Relaxed structures: CaRh3Ge2

In CaRh3Ge2, every Ge atom was replaced by Si, Ga or Sn. Each began in the structure of CaRh3Ge2, and the atoms and the lattice relaxed within its symmetry.

CaRh3Ge2 (P6/mmm), relaxed in LDA (our DFT code):
{"group": "P6/mmm", "cell": {"a": 5.536, "c": 3.692}, "sites": [["Ca", "1a", 0, 0, 0], ["Ge", "2c", "1/3", "2/3", 0], ["Rh", "3g", 0, 0.5, 0.5]]}

CaRh3Ge2 (P6/mmm), relaxed in r2SCAN+SOC (our DFT code):
{"group": "P6/mmm", "cell": {"a": 5.631, "c": 3.719}, "sites": [["Ca", "1a", 0, 0, 0], ["Ge", "2c", "1/3", "2/3", 0], ["Rh", "3g", 0, 0.5, 0.5]]}

CaRh3Ge2 (P6/mmm), relaxed in MS1 (VASP):
{"group": "P6/mmm", "cell": {"a": 5.628, "c": 3.708}, "sites": [["Ca", "1a", 0, 0, 0], ["Ge", "2c", "1/3", "2/3", 0], ["Rh", "3g", 0, 0.5, 0.5]]}

CaRh3Si2 (P6/mmm), unstable to distortion according to a learned potential, relaxed in PBEsol (VASP):
{"group": "P6/mmm", "cell": {"a": 5.54, "c": 3.582}, "sites": [["Ca", "1a", 0, 0, 0], ["Rh", "3g", 0, 0.5, 0.5], ["Si", "2c", "1/3", "2/3", 0]]}

CaRh3Si2 (P6/mmm), unstable to distortion according to a learned potential, relaxed in LDA (our DFT code):
{"group": "P6/mmm", "cell": {"a": 5.492, "c": 3.556}, "sites": [["Ca", "1a", 0, 0, 0], ["Rh", "3g", 0, 0.5, 0.5], ["Si", "2c", "1/3", "2/3", 0]]}

CaRh3Si2 (P6/mmm), unstable to distortion according to a learned potential, relaxed in r2SCAN+SOC (our DFT code):
{"group": "P6/mmm", "cell": {"a": 5.579, "c": 3.577}, "sites": [["Ca", "1a", 0, 0, 0], ["Rh", "3g", 0, 0.5, 0.5], ["Si", "2c", "1/3", "2/3", 0]]}

CaRh3Si2 (P6/mmm), unstable to distortion according to a learned potential, relaxed in MS1 (VASP):
{"group": "P6/mmm", "cell": {"a": 5.589, "c": 3.56}, "sites": [["Ca", "1a", 0, 0, 0], ["Rh", "3g", 0, 0.5, 0.5], ["Si", "2c", "1/3", "2/3", 0]]}

CaRh3Si2 (P6/mmm), unstable to distortion according to a learned potential, relaxed in HSE06 (our DFT code):
{"group": "P6/mmm", "cell": {"a": 5.631, "c": 3.498}, "sites": [["Ca", "1a", 0, 0, 0], ["Rh", "3g", 0, 0.5, 0.5], ["Si", "2c", "1/3", "2/3", 0]]}

CaRh3Ga2 (P6/mmm), relaxed in PBEsol (VASP):
{"group": "P6/mmm", "cell": {"a": 5.557, "c": 3.783}, "sites": [["Ca", "1a", 0, 0, 0], ["Ga", "2c", "1/3", "2/3", 0], ["Rh", "3g", 0, 0.5, 0.5]]}

CaRh3Ga2 (P6/mmm), relaxed in LDA (our DFT code):
{"group": "P6/mmm", "cell": {"a": 5.501, "c": 3.745}, "sites": [["Ca", "1a", 0, 0, 0], ["Ga", "2c", "1/3", "2/3", 0], ["Rh", "3g", 0, 0.5, 0.5]]}

CaRh3Ga2 (P6/mmm), relaxed in r2SCAN+SOC (our DFT code):
{"group": "P6/mmm", "cell": {"a": 5.604, "c": 3.772}, "sites": [["Ca", "1a", 0, 0, 0], ["Ga", "2c", "1/3", "2/3", 0], ["Rh", "3g", 0, 0.5, 0.5]]}

CaRh3Ga2 (P6/mmm), relaxed in MS1 (VASP):
{"group": "P6/mmm", "cell": {"a": 5.59, "c": 3.783}, "sites": [["Ca", "1a", 0, 0, 0], ["Ga", "2c", "1/3", "2/3", 0], ["Rh", "3g", 0, 0.5, 0.5]]}

CaRh3Ga2 (P6/mmm), relaxed in HSE06 (our DFT code):
{"group": "P6/mmm", "cell": {"a": 5.626, "c": 3.748}, "sites": [["Ca", "1a", 0, 0, 0], ["Ga", "2c", "1/3", "2/3", 0], ["Rh", "3g", 0, 0.5, 0.5]]}

CaRh3Sn2 (P6/mmm), unstable to distortion according to a learned potential, relaxed in PBEsol (VASP):
{"group": "P6/mmm", "cell": {"a": 5.761, "c": 4.044}, "sites": [["Ca", "1a", 0, 0, 0], ["Rh", "3g", 0, 0.5, 0.5], ["Sn", "2c", "1/3", "2/3", 0]]}

CaRh3Sn2 (P6/mmm), unstable to distortion according to a learned potential, relaxed in LDA (our DFT code):
{"group": "P6/mmm", "cell": {"a": 5.702, "c": 4.012}, "sites": [["Ca", "1a", 0, 0, 0], ["Rh", "3g", 0, 0.5, 0.5], ["Sn", "2c", "1/3", "2/3", 0]]}

CaRh3Sn2 (P6/mmm), unstable to distortion according to a learned potential, relaxed in r2SCAN+SOC (our DFT code):
{"group": "P6/mmm", "cell": {"a": 5.819, "c": 4.034}, "sites": [["Ca", "1a", 0, 0, 0], ["Rh", "3g", 0, 0.5, 0.5], ["Sn", "2c", "1/3", "2/3", 0]]}

CaRh3Sn2 (P6/mmm), unstable to distortion according to a learned potential, relaxed in MS1 (VASP):
{"group": "P6/mmm", "cell": {"a": 5.811, "c": 4.023}, "sites": [["Ca", "1a", 0, 0, 0], ["Rh", "3g", 0, 0.5, 0.5], ["Sn", "2c", "1/3", "2/3", 0]]}

CaRh3Sn2 (P6/mmm), unstable to distortion according to a learned potential, relaxed in HSE06 (our DFT code):
{"group": "P6/mmm", "cell": {"a": 5.843, "c": 3.991}, "sites": [["Ca", "1a", 0, 0, 0], ["Rh", "3g", 0, 0.5, 0.5], ["Sn", "2c", "1/3", "2/3", 0]]}

CaRh3Sn2 (P6/mmm), held on the lattice of CaRh3Ge2, relaxed in r2SCAN (our DFT code):
{"group": "P6/mmm", "cell": {"a": 5.634, "c": 3.717}, "sites": [["Ca", "1a", 0, 0, 0], ["Rh", "3g", 0, 0.5, 0.5], ["Sn", "2c", "1/3", "2/3", 0]]}

CaRh3Sn2 (P6/mmm), held on the lattice of CaRh3Ge2, relaxed in PBEsol (VASP):
{"group": "P6/mmm", "cell": {"a": 5.589, "c": 3.722}, "sites": [["Ca", "1a", 0, 0, 0], ["Rh", "3g", 0, 0.5, 0.5], ["Sn", "2c", "1/3", "2/3", 0]]}

CaRh3Sn2 (P6/mmm), held on the lattice of CaRh3Ge2, relaxed in LDA (our DFT code):
{"group": "P6/mmm", "cell": {"a": 5.536, "c": 3.692}, "sites": [["Ca", "1a", 0, 0, 0], ["Rh", "3g", 0, 0.5, 0.5], ["Sn", "2c", "1/3", "2/3", 0]]}

CaRh3Sn2 (P6/mmm), held on the lattice of CaRh3Ge2, relaxed in r2SCAN+SOC (our DFT code):
{"group": "P6/mmm", "cell": {"a": 5.631, "c": 3.719}, "sites": [["Ca", "1a", 0, 0, 0], ["Rh", "3g", 0, 0.5, 0.5], ["Sn", "2c", "1/3", "2/3", 0]]}

CaRh3Sn2 (P6/mmm), held on the lattice of CaRh3Ge2, relaxed in MS1 (VASP):
{"group": "P6/mmm", "cell": {"a": 5.629, "c": 3.708}, "sites": [["Ca", "1a", 0, 0, 0], ["Rh", "3g", 0, 0.5, 0.5], ["Sn", "2c", "1/3", "2/3", 0]]}

CaRh3Sn2 (P6/mmm), held on the lattice of CaRh3Ge2, relaxed in HSE06 (our DFT code):
{"group": "P6/mmm", "cell": {"a": 5.664, "c": 3.666}, "sites": [["Ca", "1a", 0, 0, 0], ["Rh", "3g", 0, 0.5, 0.5], ["Sn", "2c", "1/3", "2/3", 0]]}
